Relaxed structures: SnGe5N8

Biaxial strain was applied to SnGe5N8 in the (001) plane. Positive strain is tensile. The atoms and the rest of the lattice relaxed, so that the only stress is the imposed one.

SnGe5N8 (F-43m), relaxed in r2SCAN (our DFT code):
{"group": "F-43m", "cell": {"a": 8.371}, "sites": [["Ge", "4c", 0.25, 0.25, 0.25], ["Ge", "16e", 0.1259, 0.1259, 0.8741], ["N", "16e", 0.1167, 0.1167, 0.1167], ["N", "16e", 0.1392, 0.1392, 0.6392], ["Sn", "4b", 0, 0, 0.5]]}

SnGe5N8 (F-43m), relaxed in BEEF-vdW (VASP):
{"group": "F-43m", "cell": {"a": 8.482}, "sites": [["Ge", "4c", 0.25, 0.25, 0.25], ["Ge", "16e", 0.1259, 0.1259, 0.8741], ["N", "16e", 0.1164, 0.1164, 0.1164], ["N", "16e", 0.1393, 0.1393, 0.6393], ["Sn", "4b", 0, 0, 0.5]]}

SnGe5N8 (F-43m), relaxed in r2SCAN+SOC (our DFT code):
{"group": "F-43m", "cell": {"a": 8.37}, "sites": [["Ge", "4d", 0.25, 0.25, 0.75], ["Ge", "16e", 0.1259, 0.1259, 0.1259], ["N", "16e", 0.1167, 0.1167, 0.8833], ["N", "16e", 0.1392, 0.1392, 0.3608], ["Sn", "4b", 0, 0, 0.5]]}

SnGe5N8 (F-43m), relaxed in LDA (CP2K):
{"group": "F-43m", "cell": {"a": 8.285}, "sites": [["Ge", "4d", 0.25, 0.25, 0.75], ["Ge", "16e", 0.1259, 0.1259, 0.1259], ["N", "16e", 0.1167, 0.1167, 0.8833], ["N", "16e", 0.1389, 0.1389, 0.3611], ["Sn", "4b", 0, 0, 0.5]]}

SnGe5N8 (F-43m), -1.6% biaxial strain in the (001) plane, relaxed in r2SCAN (our DFT code):
{"group": "I-4m2", "cell": {"a": 5.824, "c": 8.506}, "sites": [["Ge", "2c", 0, 0.5, 0.25], ["Ge", "8i", 0, 0.2509, 0.8734], ["N", "8i", 0, 0.2353, 0.1154], ["N", "8i", 0, 0.2763, 0.641], ["Sn", "2b", 0, 0, 0.5]]}

SnGe5N8 (F-43m), -1.6% biaxial strain in the (001) plane, relaxed in PBEsol (our DFT code):
{"group": "I-4m2", "cell": {"a": 5.833, "c": 8.52}, "sites": [["Ge", "2c", 0, 0.5, 0.25], ["Ge", "8i", 0, 0.2507, 0.8735], ["N", "8i", 0, 0.2355, 0.1152], ["N", "8i", 0, 0.2761, 0.6411], ["Sn", "2b", 0, 0, 0.5]]}

SnGe5N8 (F-43m), -1.6% biaxial strain in the (001) plane, relaxed in BEEF-vdW (VASP):
{"group": "I-4m2", "cell": {"a": 5.902, "c": 8.615}, "sites": [["Ge", "2c", 0, 0.5, 0.25], ["Ge", "8i", 0, 0.2509, 0.8732], ["N", "8i", 0, 0.2347, 0.1152], ["N", "8i", 0, 0.2766, 0.641], ["Sn", "2b", 0, 0, 0.5]]}

SnGe5N8 (F-43m), -1.6% biaxial strain in the (001) plane, relaxed in r2SCAN+SOC (our DFT code):
{"group": "I-4m2", "cell": {"a": 5.824, "c": 8.505}, "sites": [["Ge", "2c", 0, 0.5, 0.25], ["Ge", "8i", 0, 0.2509, 0.8734], ["N", "8i", 0, 0.2353, 0.1154], ["N", "8i", 0, 0.2762, 0.6409], ["Sn", "2b", 0, 0, 0.5]]}

SnGe5N8 (F-43m), -1.6% biaxial strain in the (001) plane, relaxed in LDA (CP2K):
{"group": "I-4m2", "cell": {"a": 5.764, "c": 8.41}, "sites": [["Ge", "2c", 0, 0.5, 0.25], ["Ge", "8i", 0, 0.251, 0.8734], ["N", "8i", 0, 0.2352, 0.1155], ["N", "8i", 0, 0.2758, 0.6406], ["Sn", "2b", 0, 0, 0.5]]}

SnGe5N8 (F-43m), -0.8% biaxial strain in the (001) plane, relaxed in r2SCAN (our DFT code):
{"group": "I-4m2", "cell": {"a": 5.872, "c": 8.438}, "sites": [["Ge", "2c", 0, 0.5, 0.25], ["Ge", "8i", 0, 0.2514, 0.8737], ["N", "8i", 0, 0.2343, 0.1161], ["N", "8i", 0, 0.2774, 0.6401], ["Sn", "2b", 0, 0, 0.5]]}

SnGe5N8 (F-43m), -0.8% biaxial strain in the (001) plane, relaxed in PBEsol (our DFT code):
{"group": "I-4m2", "cell": {"a": 5.88, "c": 8.451}, "sites": [["Ge", "2c", 0, 0.5, 0.25], ["Ge", "8i", 0, 0.2512, 0.8739], ["N", "8i", 0, 0.2344, 0.1159], ["N", "8i", 0, 0.2773, 0.6402], ["Sn", "2b", 0, 0, 0.5]]}

SnGe5N8 (F-43m), -0.8% biaxial strain in the (001) plane, relaxed in BEEF-vdW (VASP):
{"group": "I-4m2", "cell": {"a": 5.95, "c": 8.548}, "sites": [["Ge", "2c", 0, 0.5, 0.25], ["Ge", "8i", 0, 0.2514, 0.8736], ["N", "8i", 0, 0.2338, 0.1158], ["N", "8i", 0, 0.2777, 0.6401], ["Sn", "2b", 0, 0, 0.5]]}

SnGe5N8 (F-43m), -0.8% biaxial strain in the (001) plane, relaxed in r2SCAN+SOC (our DFT code):
{"group": "I-4m2", "cell": {"a": 5.871, "c": 8.437}, "sites": [["Ge", "2c", 0, 0.5, 0.25], ["Ge", "8i", 0, 0.2513, 0.8737], ["N", "8i", 0, 0.2343, 0.1161], ["N", "8i", 0, 0.2773, 0.6401], ["Sn", "2b", 0, 0, 0.5]]}

SnGe5N8 (F-43m), -0.8% biaxial strain in the (001) plane, relaxed in LDA (CP2K):
{"group": "I-4m2", "cell": {"a": 5.811, "c": 8.347}, "sites": [["Ge", "2c", 0, 0.5, 0.25], ["Ge", "8i", 0, 0.2514, 0.8738], ["N", "8i", 0, 0.2343, 0.1161], ["N", "8i", 0, 0.2769, 0.6397], ["Sn", "2b", 0, 0, 0.5]]}

SnGe5N8 (F-43m), +0.8% biaxial strain in the (001) plane, relaxed in r2SCAN (our DFT code):
{"group": "I-4m2", "cell": {"a": 5.966, "c": 8.305}, "sites": [["Ge", "2c", 0, 0.5, 0.25], ["Ge", "8i", 0, 0.2522, 0.8745], ["N", "8i", 0, 0.2326, 0.1174], ["N", "8i", 0, 0.2793, 0.6383], ["Sn", "2b", 0, 0, 0.5]]}

SnGe5N8 (F-43m), +0.8% biaxial strain in the (001) plane, relaxed in PBEsol (our DFT code):
{"group": "I-4m2", "cell": {"a": 5.975, "c": 8.317}, "sites": [["Ge", "2c", 0, 0.5, 0.25], ["Ge", "8i", 0, 0.252, 0.8745], ["N", "8i", 0, 0.2324, 0.1174], ["N", "8i", 0, 0.2794, 0.6383], ["Sn", "2b", 0, 0, 0.5]]}

SnGe5N8 (F-43m), +0.8% biaxial strain in the (001) plane, relaxed in BEEF-vdW (VASP):
{"group": "I-4m2", "cell": {"a": 6.046, "c": 8.417}, "sites": [["Ge", "2d", 0, 0.5, 0.75], ["Ge", "8i", 0, 0.2524, 0.1256], ["N", "8i", 0, 0.232, 0.883], ["N", "8i", 0, 0.2796, 0.3615], ["Sn", "2b", 0, 0, 0.5]]}

SnGe5N8 (F-43m), +0.8% biaxial strain in the (001) plane, relaxed in r2SCAN+SOC (our DFT code):
{"group": "I-4m2", "cell": {"a": 5.966, "c": 8.304}, "sites": [["Ge", "2c", 0, 0.5, 0.25], ["Ge", "8i", 0, 0.2522, 0.8745], ["N", "8i", 0, 0.2326, 0.1174], ["N", "8i", 0, 0.2793, 0.6383], ["Sn", "2b", 0, 0, 0.5]]}

SnGe5N8 (F-43m), +0.8% biaxial strain in the (001) plane, relaxed in LDA (CP2K):
{"group": "I-4m2", "cell": {"a": 5.905, "c": 8.224}, "sites": [["Ge", "2d", 0, 0.5, 0.75], ["Ge", "8i", 0, 0.2522, 0.1256], ["N", "8i", 0, 0.2326, 0.8827], ["N", "8i", 0, 0.2788, 0.3619], ["Sn", "2b", 0, 0, 0.5]]}

SnGe5N8 (F-43m), +1.6% biaxial strain in the (001) plane, relaxed in r2SCAN (our DFT code):
{"group": "I-4m2", "cell": {"a": 6.014, "c": 8.24}, "sites": [["Ge", "2d", 0, 0.5, 0.75], ["Ge", "8i", 0, 0.2527, 0.1252], ["N", "8i", 0, 0.2318, 0.882], ["N", "8i", 0, 0.2802, 0.3625], ["Sn", "2b", 0, 0, 0.5]]}

SnGe5N8 (F-43m), +1.6% biaxial strain in the (001) plane, relaxed in PBEsol (our DFT code):
{"group": "I-4m2", "cell": {"a": 6.023, "c": 8.251}, "sites": [["Ge", "2c", 0, 0.5, 0.25], ["Ge", "8i", 0, 0.2524, 0.8748], ["N", "8i", 0, 0.2316, 0.1182], ["N", "8i", 0, 0.2804, 0.6373], ["Sn", "2b", 0, 0, 0.5]]}

SnGe5N8 (F-43m), +1.6% biaxial strain in the (001) plane, relaxed in BEEF-vdW (VASP):
{"group": "I-4m2", "cell": {"a": 6.094, "c": 8.354}, "sites": [["Ge", "2c", 0, 0.5, 0.25], ["Ge", "8i", 0, 0.2528, 0.8748], ["N", "8i", 0, 0.2313, 0.1177], ["N", "8i", 0, 0.2804, 0.6377], ["Sn", "2b", 0, 0, 0.5]]}

SnGe5N8 (F-43m), +1.6% biaxial strain in the (001) plane, relaxed in r2SCAN+SOC (our DFT code):
{"group": "I-4m2", "cell": {"a": 6.013, "c": 8.24}, "sites": [["Ge", "2c", 0, 0.5, 0.25], ["Ge", "8i", 0, 0.2527, 0.8748], ["N", "8i", 0, 0.2318, 0.118], ["N", "8i", 0, 0.2802, 0.6375], ["Sn", "2b", 0, 0, 0.5]]}

SnGe5N8 (F-43m), +1.6% biaxial strain in the (001) plane, relaxed in LDA (CP2K):
{"group": "I-4m2", "cell": {"a": 5.952, "c": 8.164}, "sites": [["Ge", "2c", 0, 0.5, 0.25], ["Ge", "8i", 0, 0.2526, 0.8747], ["N", "8i", 0, 0.2318, 0.118], ["N", "8i", 0, 0.2796, 0.6373], ["Sn", "2b", 0, 0, 0.5]]}

SnGe5N8 (F-43m), +1.6% biaxial strain in the (001) plane, other dimensions held, relaxed in r2SCAN (our DFT code):
{"group": "I-4m2", "cell": {"a": 6.014, "c": 8.371}, "sites": [["Ge", "2d", 0, 0.5, 0.75], ["Ge", "8i", 0, 0.2525, 0.1256], ["N", "8i", 0, 0.2323, 0.883], ["N", "8i", 0, 0.2795, 0.3615], ["Sn", "2b", 0, 0, 0.5]]}

SnGe5N8 (F-43m), +1.6% biaxial strain in the (001) plane, other dimensions held, relaxed in PBEsol (our DFT code):
{"group": "I-4m2", "cell": {"a": 6.023, "c": 8.383}, "sites": [["Ge", "2c", 0, 0.5, 0.25], ["Ge", "8i", 0, 0.2522, 0.8745], ["N", "8i", 0, 0.2321, 0.1171], ["N", "8i", 0, 0.2796, 0.6385], ["Sn", "2b", 0, 0, 0.5]]}

SnGe5N8 (F-43m), +1.6% biaxial strain in the (001) plane, other dimensions held, relaxed in BEEF-vdW (VASP):
{"group": "I-4m2", "cell": {"a": 6.094, "c": 8.482}, "sites": [["Ge", "2c", 0, 0.5, 0.25], ["Ge", "8i", 0, 0.2525, 0.8744], ["N", "8i", 0, 0.2317, 0.1167], ["N", "8i", 0, 0.2798, 0.6387], ["Sn", "2b", 0, 0, 0.5]]}

SnGe5N8 (F-43m), +1.6% biaxial strain in the (001) plane, other dimensions held, relaxed in r2SCAN+SOC (our DFT code):
{"group": "I-4m2", "cell": {"a": 6.013, "c": 8.37}, "sites": [["Ge", "2c", 0, 0.5, 0.25], ["Ge", "8i", 0, 0.2525, 0.8744], ["N", "8i", 0, 0.2323, 0.117], ["N", "8i", 0, 0.2795, 0.6385], ["Sn", "2b", 0, 0, 0.5]]}

SnGe5N8 (F-43m), +1.6% biaxial strain in the (001) plane, other dimensions held, relaxed in LDA (CP2K):
{"group": "I-4m2", "cell": {"a": 5.952, "c": 8.284}, "sites": [["Ge", "2c", 0, 0.5, 0.25], ["Ge", "8i", 0, 0.2523, 0.8744], ["N", "8i", 0, 0.2322, 0.117], ["N", "8i", 0, 0.279, 0.6383], ["Sn", "2b", 0, 0, 0.5]]}
